Computed properties of YRh2PtB (P4/mmm)

YRh2PtB was built from LaRh2PtB (P4/mmm) by replacing La by Y.

Method
r2SCAN: meta-GGA DFT (our DFT code), gave the structure
PBEsol: plane-wave DFT (our DFT code), relaxed for itself
PET-OMat-S: machine-learned potential, relaxed for itself
rev-vdW-DF2: plane-wave DFT (VASP), relaxed for itself

Computing times, on virtual CPUs of a shared AMD EPYC server
Method | k-points | One run
r2SCAN (our DFT code) | 8×8×8 | 49 s on 1 CPU
PBEsol (our DFT code) | 8×8×8 | 24 s on 1 CPU
rev-vdW-DF2 (VASP) | 8×8×8 | not given
OFR2 (VASP) | 8×8×8 | not given
SCAN (GPAW) | 8×8×8 | not given
HSE06 (our DFT code) | 7×7×7 | 86 s on 2 CPUs
PET-OMat-S | n/a | under 1 s on 1 CPU
One run is the wall time to compute the 5-atom cell from scratch, at fixed geometry with those k-points, plus any analysis of its bands, orbitals and charges, which differs between methods.

The density of states is a broadened average over interpolated bands, and can be 20% or more from the value at the Fermi level itself.

Structure
The crystal is tetragonal (P4/mmm). Its primitive cell in POSCAR format:
YRh2PtB
1.0
4.2171 0 0
0 4.2171 0
0 0 4.1914
B Rh Y Pt
1 2 1 1
Direct
0.5 0.5 0.5
0 0.5 0.5
0.5 0 0.5
0 0 0
0.5 0.5 0

Properties
Property | r2SCAN | PBEsol | PET-OMat-S | rev-vdW-DF2
Formation energy (eV/atom) | −0.909 | −0.848 | −0.844 | −0.841
Volume per atom (Å³) | 14.91 | 14.64 | 15.16 | 14.95
Bulk modulus (GPa) | n/a | 203 | 180 | 194
Density of states at E_F (states/eV per atom) | 0.05 | 0.06 | n/a | 0.06
Shear modulus (GPa) | n/a | 85 | 69 | 81
Debye temperature from elasticity (K) | n/a | 373 | 339 | 364
Highest phonon at Γ (cm⁻¹) | n/a | 590 | 568 | n/a

It has no band gap in r2SCAN. It has none in HSE06 either.

Stability
At 0 K, r2SCAN finds no imaginary vibration in a supercell of 135 atoms.